Trigonal Ga2ScB3As6 from first principles

Ga2ScB3As6 was built from Ga2AlB3N6 (P3m1; itself made from GaN by substitution) by replacing Al by Sb, then replacing Sb by Sc, then replacing N by As.

How was it computed?
Structure relaxed by PBE in the program Quantum ESPRESSO. Also run on that structure: LAK (VASP). Relaxed separately: the machine-learned potential PET-OMAD-S.

Computing times, on virtual CPUs of a shared server
Method | k-points | One run
PBE (Quantum ESPRESSO) | 10×10×2 | 4.5 min on 8 CPUs
LAK (VASP) | 10×10×2 | not given
HSE06 (VASP) | 6×6×1 | not given
PET-OMAD-S | n/a | under 1 s on 1 CPU
One run is the wall time to compute the 12-atom cell from scratch, at fixed geometry with those k-points, plus any analysis of its bands, orbitals and charges, which differs between methods.

A machine-learned potential finds that this structure, once disturbed, distorts and gains at least 46 meV per atom. The density of states is a broadened average over interpolated bands, and can be 20% or more from the value at the Fermi level itself. The orbitals' densities at the program's own Fermi level add up to more than the PBE density of states. Two such values in three are over 10% too low, and some by half.

Where are the atoms?
The crystal is trigonal (P3m1). Its primitive cell in fractional coordinates:
a, b, c = 3.668, 3.668, 19.586 Å; α, β, γ = 90°, 90°, 120°
B 0.6667 0.3333 0.688
B 0 0 0.8304
B 0.6667 0.3333 0.9723
As 0 0 0.2906
As 0.6667 0.3333 0.0788
As 0 0 0.6542
As 0.6667 0.3333 0.4735
As 0 0 0.9386
As 0.6667 0.3333 0.7961
Sc 0 0 0.1515
Ga 0.6667 0.3333 0.348
Ga 0 0 0.5278

What is known of its stability?
At 0 K, PET-OMAD-S finds a vibration that is very soft or unstable.

What does the calculation predict?
Formation energy (eV/atom): PBE gives −0.013, PET-OMAD-S gives −0.036
Volume per atom (Å³): PBE gives 19.02, PET-OMAD-S gives 18.22
Density of states within 0.4 eV of E_F (states/eV per atom): PBE gives 0.22, LAK gives 0.15

It has no band gap in PBE, and the states at the Fermi level are mainly Sc d and As p.